Relaxed structures: MgMnSSe

In MgMnSSe, every Mg atom was replaced by Fe or Cd. Each began in the structure of MgMnSSe, and the atoms and the lattice relaxed within its symmetry.

FeMnSSe (R3m), spin-polarized, relaxed in PBEsol:
{"group": "R3m", "cell": {"a": 3.482, "c": 16.424}, "sites": [["Fe", "3a", 0, 0, 0.0221], ["Mn", "3a", 0, 0, 0.4857], ["S", "3a", 0, 0, 0.7399], ["Se", "3a", 0, 0, 0.2524]]}

FeMnSSe (R3m), held on the lattice of MgMnSSe, spin-polarized, relaxed in PBEsol:
{"group": "R3m", "cell": {"a": 3.732, "c": 18.273}, "sites": [["Fe", "3a", 0, 0, 0.0085], ["Mn", "3a", 0, 0, 0.4925], ["S", "3a", 0, 0, 0.7468], ["Se", "3a", 0, 0, 0.2523]]}
